Crystal record: PdAuCuIn (Pmmm)

The starting structure is a calculated one from the Alexandria database (agm005184442).

r2SCAN: meta-GGA DFT (our DFT code), gave the structure
PBEsol: plane-wave DFT (our DFT code), relaxed for itself

Computing times, on virtual CPUs of a shared AMD EPYC server
Method | k-points | One run
r2SCAN (our DFT code) | 10×11×10 | 74 s on 1 CPU
PBEsol (our DFT code) | 10×11×10 | 54 s on 1 CPU
MS-B86bl (VASP) | 10×11×10 | not given
TPSS (VASP) | 10×11×10 | not given
HSE06 (our DFT code) | 8×9×8 | 1.8 min on 4 CPUs
HSEsol+SOC (our DFT code) | 8×9×8 | 2.8 min on 16 CPUs
One run is the wall time to compute the 4-atom cell from scratch, at fixed geometry with those k-points, plus any analysis of its bands, orbitals and charges, which differs between methods.

The plasma energy is the unscreened one, from the bands' slopes on the Fermi surface, which was sampled on a fine grid of its own, and not on the k-mesh. It is not the plasmon's energy, which is shifted by transitions between bands. Among metals that have been measured, Drude fits to optical data mostly come within 10% of such values for simple and noble metals. They are up to about 40% lower for transition metals and their compounds, and lower still for strongly correlated ones. The mean over directions is a root mean square. Spin-orbit coupling can matter with Au: in tests on metals with 5d elements, it lowered the plasma energy by 5% typically and 17% at most. The resistivity is only the part that phonons cause in a perfect, ordered crystal, by the Boltzmann equation with harmonic phonons and no thermal expansion. In tests, half of 74 compounds measured 1.1 to 2 times r2SCAN's value, or 1.2 to 2.1 times PBEsol's, in part from their defects. A quarter measured more, carbides often several times as much, and a few about a third less than was computed. Spin-orbit coupling is left out, and can matter with Au: in tests with Ta, W, Re, Ir and Pt, leaving it out put the resistivity 4 to 36% low. The mean over directions is the inverse of the mean conductivity, and is near a polycrystal's value.

Property | Method and value
Formation energy (eV/atom) | r2SCAN gives −0.284, PBEsol gives −0.270
Volume per atom (Å³) | r2SCAN gives 16.02, PBEsol gives 15.67
Resistivity from phonons at 300 K (mean over directions), in μΩ cm | r2SCAN gives 9.31, PBEsol gives 7.86
Drude plasma energy (mean over directions), in eV | r2SCAN gives 7.14, PBEsol gives 7.02

It has no band gap in r2SCAN. It has none in HSE06 or HSEsol+SOC either. Local-orbital BLYP in the program SIESTA disagrees on the volume per atom, giving 17.92 Å³.

At 0 K, r2SCAN finds no imaginary vibration in a supercell of 144 atoms.

Orthorhombic, Pmmm (No. 47), with a = 3.863 Å, b = 3.961 Å, c = 4.187 Å
Cu 1g (0, 1/2, 1/2)
Pd 1a (0, 0, 0)
In 1f (1/2, 1/2, 0)
Au 1d (1/2, 0, 1/2)